Relaxed structures: Ga2Al3N5

One point defect at a time was put into Ga2Al3N5: N vacancy (site 1 of 5); N vacancy (site 3 of 5). The perfect cell has 40 atoms. Its lattice was held, and the atoms relaxed.

Ga2Al3N5 (R3m), relaxed in r2SCAN+D3(BJ):
{"group": "R3m", "cell": {"a": 3.117, "c": 38.178}, "sites": [["Al", "3a", 0, 0, 0.2006], ["Al", "3a", 0, 0, 0.4001], ["Al", "3a", 0, 0, 0.5995], ["Ga", "3a", 0, 0, 0.8002], ["Ga", "3a", 0, 0, 0.9996], ["N", "3a", 0, 0, 0.1514], ["N", "3a", 0, 0, 0.3509], ["N", "3a", 0, 0, 0.55], ["N", "3a", 0, 0, 0.7491], ["N", "3a", 0, 0, 0.9486]]}

A neutral N vacancy (site 1 of 5) in Ga2Al3N5 (R3m), 40-atom cell, spin-polarized, relaxed in r2SCAN:
{"group": "R3m", "cell": {"a": 6.253, "c": 38.295}, "sites": [["Al", "3a", 0, 0, 0.1004], ["Al", "3a", 0, 0, 0.7005], ["Al", "3a", 0, 0, 0.8992], ["Al", "9b", 0.0004, 0.5002, 0.7008], ["Al", "9b", 0.0015, 0.5007, 0.8997], ["Al", "9b", 0.1668, 0.3337, 0.433], ["Ga", "3a", 0, 0, 0.3002], ["Ga", "3a", 0, 0, 0.4994], ["Ga", "9b", 0.0123, 0.5062, 0.5005], ["Ga", "9b", 0.1671, 0.3343, 0.6333], ["N", "3a", 0, 0, 0.0505], ["N", "3a", 0, 0, 0.2491], ["N", "3a", 0, 0, 0.4484], ["N", "3a", 0, 0, 0.651], ["N", "9b", 0.0001, 0.5, 0.8507], ["N", "9b", 0.0004, 0.5002, 0.6514], ["N", "9b", 0.0014, 0.5007, 0.4489], ["N", "9b", 0.1669, 0.3337, 0.3833], ["N", "9b", 0.1672, 0.3345, 0.5818]]}

A neutral N vacancy (site 1 of 5) in Ga2Al3N5 (R3m), 40-atom cell, spin-polarized, relaxed in PBEsol:
{"group": "R3m", "cell": {"a": 6.26, "c": 38.324}, "sites": [["Al", "3a", 0, 0, 0.3996], ["Al", "3a", 0, 0, 0.601], ["Al", "3a", 0, 0, 0.7995], ["Al", "9b", 0.0003, 0.5002, 0.4003], ["Al", "9b", 0.1669, 0.3338, 0.1325], ["Al", "9b", 0.1674, 0.3348, 0.9336], ["Ga", "3a", 0, 0, 0.0006], ["Ga", "3a", 0, 0, 0.1998], ["Ga", "9b", 0.0011, 0.5005, 0.2001], ["Ga", "9b", 0.1729, 0.3458, 0.3328], ["N", "3a", 0, 0, 0.0515], ["N", "3a", 0, 0, 0.2508], ["N", "3a", 0, 0, 0.4495], ["N", "3a", 0, 0, 0.8491], ["N", "9b", 0.0004, 0.5002, 0.45], ["N", "9b", 0.0012, 0.5006, 0.2515], ["N", "9b", 0.1667, 0.3334, 0.9827], ["N", "9b", 0.1669, 0.3338, 0.182], ["N", "9b", 0.1674, 0.3349, 0.3843]]}

A neutral N vacancy (site 1 of 5) in Ga2Al3N5 (R3m), 40-atom cell, spin-polarized, relaxed in r2SCAN+D3(BJ):
{"group": "R3m", "cell": {"a": 6.234, "c": 38.178}, "sites": [["Al", "3a", 0, 0, 0.3996], ["Al", "3a", 0, 0, 0.601], ["Al", "3a", 0, 0, 0.7995], ["Al", "9b", 0.0004, 0.5002, 0.4003], ["Al", "9b", 0.1669, 0.3338, 0.1325], ["Al", "9b", 0.1674, 0.3348, 0.9337], ["Ga", "3a", 0, 0, 0.0006], ["Ga", "3a", 0, 0, 0.1998], ["Ga", "9b", 0.0011, 0.5005, 0.2001], ["Ga", "9b", 0.1732, 0.3464, 0.3328], ["N", "3a", 0, 0, 0.0516], ["N", "3a", 0, 0, 0.2509], ["N", "3a", 0, 0, 0.4495], ["N", "3a", 0, 0, 0.849], ["N", "9b", 0.0004, 0.5002, 0.45], ["N", "9b", 0.0013, 0.5007, 0.2516], ["N", "9b", 0.1667, 0.3335, 0.9826], ["N", "9b", 0.1669, 0.3338, 0.1819], ["N", "9b", 0.1674, 0.3349, 0.3844]]}

A neutral N vacancy (site 3 of 5) in Ga2Al3N5 (R3m), 40-atom cell, spin-polarized, relaxed in r2SCAN:
{"group": "R3m", "cell": {"a": 6.253, "c": 38.295}, "sites": [["Al", "3a", 0, 0, 0.1996], ["Al", "3a", 0, 0, 0.401], ["Al", "3a", 0, 0, 0.5995], ["Al", "9b", 0.0015, 0.5008, 0.2002], ["Al", "9b", 0.1668, 0.3337, 0.7336], ["Al", "9b", 0.1672, 0.3343, 0.9326], ["Ga", "3a", 0, 0, 0.7999], ["Ga", "3a", 0, 0, 0.9995], ["Ga", "9b", 0.0005, 0.5003, 0.9998], ["Ga", "9b", 0.0121, 0.5061, 0.8011], ["N", "3a", 0, 0, 0.3514], ["N", "3a", 0, 0, 0.55], ["N", "3a", 0, 0, 0.7489], ["N", "3a", 0, 0, 0.9481], ["N", "9b", 0.0001, 0.5, 0.1513], ["N", "9b", 0.0004, 0.5002, 0.9485], ["N", "9b", 0.0014, 0.5007, 0.7494], ["N", "9b", 0.1669, 0.3338, 0.6842], ["N", "9b", 0.1673, 0.3346, 0.8828]]}

A neutral N vacancy (site 3 of 5) in Ga2Al3N5 (R3m), 40-atom cell, spin-polarized, relaxed in PBEsol:
{"group": "R3m", "cell": {"a": 6.26, "c": 38.324}, "sites": [["Al", "3a", 0, 0, 0.4004], ["Al", "3a", 0, 0, 0.5989], ["Al", "3a", 0, 0, 0.8007], ["Al", "9b", 0.0003, 0.5002, 0.5997], ["Al", "9b", 0.0011, 0.5006, 0.4008], ["Al", "9b", 0.1674, 0.3348, 0.1332], ["Ga", "3a", 0, 0, 0.0005], ["Ga", "3a", 0, 0, 0.2001], ["Ga", "9b", 0.167, 0.3339, 0.3335], ["Ga", "9b", 0.1728, 0.3457, 0.5322], ["N", "3a", 0, 0, 0.0519], ["N", "3a", 0, 0, 0.2511], ["N", "3a", 0, 0, 0.45], ["N", "3a", 0, 0, 0.6486], ["N", "9b", 0.0005, 0.5003, 0.6491], ["N", "9b", 0.0014, 0.5007, 0.4506], ["N", "9b", 0.1667, 0.3334, 0.1822], ["N", "9b", 0.1669, 0.3338, 0.3847], ["N", "9b", 0.1674, 0.3349, 0.5838]]}

A neutral N vacancy (site 3 of 5) in Ga2Al3N5 (R3m), 40-atom cell, spin-polarized, relaxed in r2SCAN+D3(BJ):
{"group": "R3m", "cell": {"a": 6.234, "c": 38.178}, "sites": [["Al", "3a", 0, 0, 0.4005], ["Al", "3a", 0, 0, 0.5989], ["Al", "3a", 0, 0, 0.8006], ["Al", "9b", 0.0004, 0.5002, 0.5997], ["Al", "9b", 0.0011, 0.5005, 0.4008], ["Al", "9b", 0.1674, 0.3348, 0.1332], ["Ga", "3a", 0, 0, 0.0005], ["Ga", "3a", 0, 0, 0.2001], ["Ga", "9b", 0.167, 0.3339, 0.3335], ["Ga", "9b", 0.1731, 0.3462, 0.5322], ["N", "3a", 0, 0, 0.052], ["N", "3a", 0, 0, 0.2511], ["N", "3a", 0, 0, 0.4499], ["N", "3a", 0, 0, 0.6485], ["N", "9b", 0.0005, 0.5003, 0.6491], ["N", "9b", 0.0015, 0.5007, 0.4506], ["N", "9b", 0.1667, 0.3335, 0.1821], ["N", "9b", 0.1669, 0.3338, 0.3848], ["N", "9b", 0.1674, 0.3349, 0.5838]]}
